Monoclinic Hf2Zr2CN3 from first principles

This crystal was built from Zr4CN3 (C2/m; itself made from ZrN by substitution) by making a 2 + 2 superlattice of Zr and Hf (001) planes ({311} on the underlying cubic axes).

r2SCAN: meta-GGA DFT (VASP), gave the structure
PET-OMAD-S: machine-learned potential, relaxed for itself

Computing times, on virtual CPUs of a shared server
Method | k-points | One run
r2SCAN (VASP) | 12×7×12 | 3.7 min on 8 CPUs
SCAN (VASP) | 12×7×12 | 4.4 min on 6 CPUs
PET-OMAD-S | n/a | under 1 s on 1 CPU
One run is the wall time to compute the 8-atom cell from scratch, at fixed geometry with those k-points, plus any analysis of its bands, orbitals and charges, which differs between methods.

The density of states is a broadened average over interpolated bands, and can be 20% or more from the value at the Fermi level itself. The formation energy's elemental references include diamond-cubic C.

data_Hf2Zr2CN3
_symmetry_space_group_name_H-M 'C2/m'
_symmetry_Int_Tables_number 12
_cell_length_a 10.748
_cell_length_b 3.238
_cell_length_c 5.616
_cell_angle_alpha 90
_cell_angle_beta 100.09
_cell_angle_gamma 90
loop_
_atom_site_label
_atom_site_fract_x
_atom_site_fract_y
_atom_site_fract_z
C1 0 0.5 0.5
N1 0 0 0
N2 0.251 0 0.7423
Hf1 0.1233 0 0.376
Zr1 0.3765 0 0.1271

At 0 K, PET-OMAD-S finds no imaginary vibration in a supercell of 16 atoms.

Method | Formation energy (eV/atom) | Volume per atom (Å³) | Bulk modulus (GPa) | Density of states within 0.4 eV of E_F (states/eV per atom)
r2SCAN | −1.825 | 12.02 | n/a | 0.27
PET-OMAD-S | −1.764 | 11.79 | 242 | n/a

It has no band gap in r2SCAN, and the states at the Fermi level are mainly Zr d and Hf d.